Relaxed structures: TiRu2IrCo4

In TiRu2IrCo4, one Co atom in 16 (site 1 of 3) was replaced by Fe, Zn or Rh. All runs used one cell of 32 atoms, in which the atoms and the lattice relaxed.

TiRu2IrCo4 (C2/m), relaxed in PBEsol:
{"group": "C2/m", "cell": {"a": 8.836, "b": 5.139, "c": 5.11, "beta": 124.51}, "sites": [["Co", "2b", 0, 0.5, 0], ["Co", "2c", 0, 0, 0.5], ["Co", "4f", 0.25, 0.25, 0.5], ["Ir", "2d", 0, 0.5, 0.5], ["Ru", "4e", 0.25, 0.25, 0], ["Ti", "2a", 0, 0, 0]]}

Fe substituting for Co (site 1 of 3) in TiRu2IrCo4 (C2/m), 1 in 16, spin-polarized, relaxed in PBEsol:
{"group": "C2/m", "cell": {"a": 10.233, "b": 10.289, "c": 8.84, "beta": 124.58}, "sites": [["Co", "2b", 0, 0.5, 0], ["Co", "4e", 0.25, 0.25, 0], ["Co", "4h", 0, 0.2501, 0.5], ["Co", "4i", 0.2496, 0, 0.4992], ["Co", "8j", 0.0004, 0.375, 0.2504], ["Co", "8j", 0.0007, 0.1243, 0.7506], ["Fe", "2a", 0, 0, 0], ["Ir", "2c", 0, 0, 0.5], ["Ir", "2d", 0, 0.5, 0.5], ["Ir", "4g", 0, 0.2504, 0], ["Ru", "8j", 0.2498, 0.1252, 0.7493], ["Ru", "8j", 0.2499, 0.1248, 0.249], ["Ti", "4f", 0.25, 0.25, 0.5], ["Ti", "4i", 0.2474, 0.5, 0.9995]]}

Fe substituting for Co (site 1 of 3) in TiRu2IrCo4 (C2/m), 1 in 16, spin-polarized, relaxed in r2SCAN (doubtful):
{"group": "C2/m", "cell": {"a": 10.456, "b": 10.54, "c": 8.921, "beta": 124.29}, "sites": [["Co", "2b", 0, 0.5, 0], ["Co", "4e", 0.25, 0.25, 0], ["Co", "4h", 0, 0.2503, 0.5], ["Co", "4i", 0.2483, 0, 0.4969], ["Co", "8j", 0.0007, 0.1266, 0.7487], ["Co", "8j", 0.0009, 0.3751, 0.2511], ["Fe", "2a", 0, 0, 0], ["Ir", "2c", 0, 0, 0.5], ["Ir", "2d", 0, 0.5, 0.5], ["Ir", "4g", 0, 0.2508, 0], ["Ru", "8j", 0.2492, 0.3747, 0.7501], ["Ru", "8j", 0.25, 0.3749, 0.2512], ["Ti", "4f", 0.25, 0.25, 0.5], ["Ti", "4i", 0.2466, 0.5, 0.9998]]}

Zn substituting for Co (site 1 of 3) in TiRu2IrCo4 (C2/m), 1 in 16, spin-polarized, relaxed in PBEsol:
{"group": "C2/m", "cell": {"a": 10.267, "b": 10.312, "c": 8.854, "beta": 124.54}, "sites": [["Co", "2b", 0, 0.5, 0], ["Co", "4e", 0.25, 0.25, 0], ["Co", "4h", 0, 0.251, 0.5], ["Co", "4i", 0.2474, 0, 0.4965], ["Co", "8j", 0.0005, 0.1266, 0.2523], ["Co", "8j", 0.0026, 0.3742, 0.2529], ["Ir", "2c", 0, 0, 0.5], ["Ir", "2d", 0, 0.5, 0.5], ["Ir", "4g", 0, 0.2563, 0], ["Ru", "8j", 0.2466, 0.373, 0.7471], ["Ru", "8j", 0.249, 0.1253, 0.7486], ["Ti", "4f", 0.25, 0.25, 0.5], ["Ti", "4i", 0.24, 0.5, 0.9952], ["Zn", "2a", 0, 0, 0]]}

Zn substituting for Co (site 1 of 3) in TiRu2IrCo4 (C2/m), 1 in 16, spin-polarized, relaxed in r2SCAN (doubtful):
{"group": "C2/m", "cell": {"a": 10.473, "b": 10.544, "c": 8.908, "beta": 124.29}, "sites": [["Co", "2b", 0, 0.5, 0], ["Co", "4e", 0.25, 0.25, 0], ["Co", "4h", 0, 0.251, 0.5], ["Co", "4i", 0.2474, 0, 0.4952], ["Co", "8j", 0.0019, 0.1291, 0.7495], ["Co", "8j", 0.0031, 0.3768, 0.2534], ["Ir", "2c", 0, 0, 0.5], ["Ir", "2d", 0, 0.5, 0.5], ["Ir", "4g", 0, 0.257, 0], ["Ru", "8j", 0.2466, 0.3725, 0.7484], ["Ru", "8j", 0.2495, 0.125, 0.7473], ["Ti", "4f", 0.25, 0.25, 0.5], ["Ti", "4i", 0.2407, 0.5, 0.9975], ["Zn", "2a", 0, 0, 0]]}

Rh substituting for Co (site 1 of 3) in TiRu2IrCo4 (C2/m), 1 in 16, relaxed in PBEsol:
{"group": "C2/m", "cell": {"a": 10.247, "b": 10.326, "c": 8.849, "beta": 124.42}, "sites": [["Co", "2b", 0, 0.5, 0], ["Co", "4e", 0.25, 0.25, 0], ["Co", "4h", 0, 0.2496, 0.5], ["Co", "4i", 0.2498, 0, 0.4997], ["Co", "8j", 0.0005, 0.1269, 0.2526], ["Co", "8j", 0.0008, 0.3751, 0.2508], ["Ir", "2c", 0, 0, 0.5], ["Ir", "2d", 0, 0.5, 0.5], ["Ir", "4g", 0, 0.2543, 0], ["Rh", "2a", 0, 0, 0], ["Ru", "8j", 0.2467, 0.3729, 0.7468], ["Ru", "8j", 0.2495, 0.1251, 0.7493], ["Ti", "4f", 0.25, 0.25, 0.5], ["Ti", "4i", 0.2454, 0.5, 0.998]]}

Rh substituting for Co (site 1 of 3) in TiRu2IrCo4 (C2/m), 1 in 16, relaxed in r2SCAN:
{"group": "C2/m", "cell": {"a": 10.289, "b": 10.37, "c": 8.873, "beta": 124.37}, "sites": [["Co", "2b", 0, 0.5, 0], ["Co", "4e", 0.25, 0.25, 0], ["Co", "4h", 0, 0.2497, 0.5], ["Co", "4i", 0.2497, 0, 0.4997], ["Co", "8j", 0.0008, 0.3751, 0.2507], ["Co", "8j", 0.0008, 0.127, 0.253], ["Ir", "2c", 0, 0, 0.5], ["Ir", "2d", 0, 0.5, 0.5], ["Ir", "4g", 0, 0.2545, 0], ["Rh", "2a", 0, 0, 0], ["Ru", "8j", 0.2466, 0.3728, 0.7465], ["Ru", "8j", 0.2494, 0.1251, 0.7494], ["Ti", "4f", 0.25, 0.25, 0.5], ["Ti", "4i", 0.2457, 0.5, 0.998]]}
